Relaxed structures: CaMg2Sb2

Superlattices of CaMg2Sb2 and CaMg2As2 were built with (0001) interfaces. Each has n planes of Sb and then n of As, and n was varied. Each stands free: its atoms and lattice relaxed, so the two kinds of layer share one in-plane lattice. The two pure crystals are given unstrained, in the same structure.

CaMg2SbAs (P3m1), 1 + 1 superlattice, relaxed in PBEsol (VASP):
{"group": "P3m1", "cell": {"a": 4.492, "c": 7.26}, "sites": [["As", "1b", "1/3", "2/3", 0.2483], ["Ca", "1a", 0, 0, 0.0134], ["Mg", "1b", "1/3", "2/3", 0.6207], ["Mg", "1c", "2/3", "1/3", 0.3569], ["Sb", "1c", "2/3", "1/3", 0.7607]]}

CaMg2SbAs (P3m1), 1 + 1 superlattice, relaxed in LDA (CP2K):
{"group": "P3m1", "cell": {"a": 4.457, "c": 7.195}, "sites": [["As", "1b", "1/3", "2/3", 0.2463], ["Ca", "1a", 0, 0, 0.0136], ["Mg", "1b", "1/3", "2/3", 0.6211], ["Mg", "1c", "2/3", "1/3", 0.3558], ["Sb", "1c", "2/3", "1/3", 0.7631]]}

CaMg2SbAs (P3m1), 3 + 3 superlattice, relaxed in PBEsol (VASP):
{"group": "P3m1", "cell": {"a": 4.492, "c": 21.775}, "sites": [["As", "1b", "1/3", "2/3", 0.0908], ["As", "1b", "1/3", "2/3", 0.407], ["As", "1c", "2/3", "1/3", 0.2518], ["Ca", "1a", 0, 0, 0.0129], ["Ca", "1a", 0, 0, 0.3292], ["Ca", "1a", 0, 0, 0.6624], ["Mg", "1b", "1/3", "2/3", 0.2149], ["Mg", "1b", "1/3", "2/3", 0.5314], ["Mg", "1b", "1/3", "2/3", 0.8817], ["Mg", "1c", "2/3", "1/3", 0.1274], ["Mg", "1c", "2/3", "1/3", 0.4435], ["Mg", "1c", "2/3", "1/3", 0.7936], ["Sb", "1b", "1/3", "2/3", 0.7474], ["Sb", "1c", "2/3", "1/3", 0.5779], ["Sb", "1c", "2/3", "1/3", 0.9281]]}
